Relaxed structures: Cu5Si

In Cu5Si, every Cu atom was replaced by Ag or Au. Each began in the structure of Cu5Si, and the atoms and the lattice relaxed within its symmetry.

Cu5Si (P-62m), relaxed in r2SCAN-L (VASP):
{"group": "P-62m", "cell": {"a": 4.434, "c": 4.158}, "sites": [["Cu", "2c", "1/3", "2/3", 0], ["Cu", "3g", 0, 0.3268, 0.5], ["Si", "1a", 0, 0, 0]]}

Cu5Si (P-62m), relaxed in WC (SIESTA):
{"group": "P-62m", "cell": {"a": 4.386, "c": 4.123}, "sites": [["Cu", "2c", "1/3", "2/3", 0], ["Cu", "3g", 0, 0.3287, 0.5], ["Si", "1a", 0, 0, 0]]}

Ag5Si (P-62m), relaxed in HSE06 (our DFT code):
{"group": "P-62m", "cell": {"a": 5.024, "c": 4.691}, "sites": [["Ag", "2c", "1/3", "2/3", 0], ["Ag", "3g", 0, 0.3237, 0.5], ["Si", "1a", 0, 0, 0]]}

Au5Si (P-62m), unstable to distortion according to a learned potential, relaxed in r2SCAN (our DFT code):
{"group": "P-62m", "cell": {"a": 5.013, "c": 4.728}, "sites": [["Au", "2c", "1/3", "2/3", 0], ["Au", "3g", 0, 0.3244, 0.5], ["Si", "1a", 0, 0, 0]]}

Au5Si (P-62m), unstable to distortion according to a learned potential, relaxed in r2SCAN-L (VASP):
{"group": "P-62m", "cell": {"a": 5.012, "c": 4.9}, "sites": [["Au", "2c", "1/3", "2/3", 0], ["Au", "3g", 0, 0.3274, 0.5], ["Si", "1a", 0, 0, 0]]}

Au5Si (P-62m), unstable to distortion according to a learned potential, relaxed in HSE06 (our DFT code):
{"group": "P-62m", "cell": {"a": 5.027, "c": 4.698}, "sites": [["Au", "2c", "1/3", "2/3", 0], ["Au", "3g", 0, 0.3238, 0.5], ["Si", "1a", 0, 0, 0]]}

Au5Si (P-62m), unstable to distortion according to a learned potential, relaxed in WC (SIESTA):
{"group": "P-62m", "cell": {"a": 4.983, "c": 4.744}, "sites": [["Au", "2c", "1/3", "2/3", 0], ["Au", "3g", 0, 0.3273, 0.5], ["Si", "1a", 0, 0, 0]]}
